Computed properties of CsLiZnO2 (I-4m2)

The starting structure is a calculated one, made by putting other elements into a structure from the Materials Project or the Crystallography Open Database and relaxing it with the learned potential PET-OMat.

r2SCAN: meta-GGA DFT (VASP), gave the structure
HSE06: hybrid DFT (VASP), at the r2SCAN geometry
PBEsol: plane-wave DFT (Quantum ESPRESSO), relaxed for itself
PBEsol+U: plane-wave DFT (VASP; U = 5 eV on Zn d), relaxed for itself

Computing times, on virtual CPUs of a shared Intel Xeon server
Method | k-points | One run
r2SCAN (VASP) | 7×7×7 | not given
PBEsol (Quantum ESPRESSO) | 7×7×7 | 81 s on 1 CPU
PBEsol+U (VASP) | 7×7×7 | not given
SCAN (GPAW) | 7×7×7 | not given
ωB97X (VASP) | 4×4×4 | not given
HSE06 (VASP) | 4×4×4 | not given
One run is the wall time to compute the 5-atom cell from scratch, at fixed geometry with those k-points, plus any analysis of its bands, orbitals and charges, which differs between methods.

The crystal is tetragonal, I-4m2 (No. 119), with a = 3.572 Å, c = 11.953 Å. Its sites are Li 2c (0, 1/2, 1/4); O 4e (0, 0, 0.3254); Zn 2d (1/2, 0, 1/4); Cs 2a (0, 0, 0).

Band gap (eV): r2SCAN gives 3.11, HSE06 gives 4.12, PBEsol gives 2.56, PBEsol+U gives 2.94
Formation energy (eV/atom): r2SCAN gives −1.713, PBEsol gives −1.568
Volume per atom (Å³): r2SCAN gives 15.25, PBEsol gives 14.78, PBEsol+U gives 14.56
Bulk modulus (GPa): PBEsol gives 56
Harmonic-mean electron mass (m_e): r2SCAN gives 0.351, PBEsol gives 0.328, PBEsol+U gives 0.326
Shear modulus (GPa): PBEsol gives 28
Debye temperature from elasticity (K): PBEsol gives 311
Highest TO phonon at Γ (cm⁻¹): PBEsol gives 499

In r2SCAN the gap is nearly direct; the valence edge is mainly O p and Zn d; the conduction edge is mainly Zn s and O s. ωB97X typically makes a semiconductor's gap 4.2 eV too wide. The hybrid ωB97X in the program VASP disagrees on the band gap, giving 9.08 eV.

At 0 K, r2SCAN finds no imaginary vibration at the zone centre.